Relaxed structures: InSe

Films of InSe with (010) faces were cut to different thicknesses. Each has the bulk's composition, and bare surfaces. The in-plane lattice was held at the bulk's, and all atoms relaxed.

The (010) surface of InSe (Pnnm), 5.5 Å film, relaxed in PBEsol (VASP):
4
Lattice="4.1342 0 0 0 4.4642 0 0 0 15.9039" pbc="T T F"
Se 2.067 1.983 6.397
In 0 4.233 6.742
In 2.067 2.001 9.162
Se 0 4.215 9.507

The (010) surface of InSe (Pnnm), 11.1 Å film, relaxed in PBEsol (VASP):
8
Lattice="4.1342 0 0 0 4.4642 0 0 0 21.4332" pbc="T T F"
Se 2.067 2.171 6.549
In 0 4.182 6.566
Se 0 4.436 9.205
In 2.067 1.824 9.31
In 2.067 2.64 12.123
Se 0 0.028 12.229
In 0 0.282 14.867
Se 2.067 2.293 14.884

The (010) surface of InSe (Pnnm), 16.6 Å film, relaxed in PBEsol (VASP):
12
Lattice="4.1342 0 0 0 4.4642 0 0 0 26.9624" pbc="T T F"
Se 2.067 2.139 6.556
In 0 4.178 6.585
Se 0 4.421 9.224
In 2.067 1.758 9.298
In 2.067 2.667 12.012
Se 0 4.445 12.324
Se 2.067 2.213 14.638
In 0 0.434 14.95
Se 2.067 2.189 17.738
In 0 3.99 17.664
In 2.067 1.946 20.377
Se 0 4.371 20.406

The (010) surface of InSe (Pnnm), 22.1 Å film, relaxed in PBEsol (VASP):
16
Lattice="4.1342 0 0 0 4.4642 0 0 0 32.4917" pbc="T T F"
Se 2.067 2.156 6.559
In 0 4.201 6.566
Se 0 4.432 9.204
In 2.067 1.764 9.298
In 2.067 2.696 12.001
Se 0 4.458 12.301
Se 2.067 2.223 14.612
In 0 0.469 14.92
In 0 3.995 17.572
Se 2.067 2.241 17.88
Se 0 0.006 20.191
In 2.067 1.768 20.491
In 2.067 2.7 23.193
Se 0 0.032 23.288
In 0 0.263 25.925
Se 2.067 2.308 25.933
